Computed properties of BaFeCuGa5 (C2/m)

BaFeCuGa5 was modelled from BaNi2Ga5 (Immm) by replacing Ni by Fe, then replacing 50% of the Fe by Cu in an ordered pattern.

Our DFT code relaxed the cell in PBEsol, with our DFT code's soft PAW datasets, plane waves to 420 eV, Gaussian smearing of 0.1 eV. A copy was also relaxed with the hybrid HSE06 (our DFT code) and the machine-learned potential PET-OMat-S.

Computing times, on virtual CPUs of a shared AMD EPYC server
Method | k-points | One run
PBEsol (our DFT code) | 6×6×5 | 89 s on 4 CPUs
r2SCAN (VASP) | 6×6×5 | not given
MGGAC (VASP) | 6×6×5 | not given
HSE06 (our DFT code) | 6×6×5 | 4.3 min on 16 CPUs
PET-OMat-S | n/a | under 1 s on 1 CPU
PBEsol+DMFT (w2dynamics) | 6×6×4 | not given
One run is the wall time to compute the 16-atom cell from scratch, at fixed geometry with those k-points, plus any analysis of its bands, orbitals and charges, which differs between methods. DMFT's k-points and times are for primitive cells, which can have fewer atoms, and one run covers its bands and all the iterations of its loop.

HSE06 tends to make a metal's bands too wide and its moments too large, so a GGA is often nearer to measurement. Bulk BaFeCuGa5 was computed with parallel spins. At its relaxed geometry under PBEsol, one antiparallel start ends within 15 meV per magnetic atom, so the true order is left open.

data_BaFeCuGa5
_symmetry_space_group_name_H-M 'C2/m'
_symmetry_Int_Tables_number 12
_cell_length_a 10.917
_cell_length_b 6.991
_cell_length_c 8.221
_cell_angle_alpha 90
_cell_angle_beta 112.26
_cell_angle_gamma 90
loop_
_atom_site_label
_atom_site_fract_x
_atom_site_fract_y
_atom_site_fract_z
Cu1 0.2657 0 0.1234
Fe1 0.277 0 0.6398
Ga1 0.497 0 0.2635
Ga2 0.155 0.3121 0.0875
Ga3 0.3307 0.1918 0.4194
Ba1 0.0031 0 0.7479

Formation energy (eV/atom): PBEsol gives −0.273, PET-OMat-S gives −0.230
Spin moment per atom (μB): PBEsol gives 0.12, HSE06 gives 0.33
Volume per atom (Å³): PBEsol gives 18.14, PET-OMat-S gives 19.30
Bulk modulus (GPa): PET-OMat-S gives 56

It has no band gap in PBEsol. It has none in HSE06 either. Local-orbital PBEsol in the program CP2K has no result, as it didn't converge within the allowed steps. Dynamical mean-field theory (PBEsol+DMFT in w2dynamics; U = 6.6 eV and J = 0.82 eV on Fe d) describes the paramagnet at 600 K. Such results depend on U and J. The paramagnet is a Fermi liquid. It has a mass enhancement of 1.6 and unscreened d moments of up to 0.9 μB.

At 0 K, PET-OMat-S finds no imaginary vibration in a supercell of 64 atoms. Its PBEsol energy of mixing from BaFe2Ga5 and BaCu2Ga5 in the Immm structure is −9 meV/atom.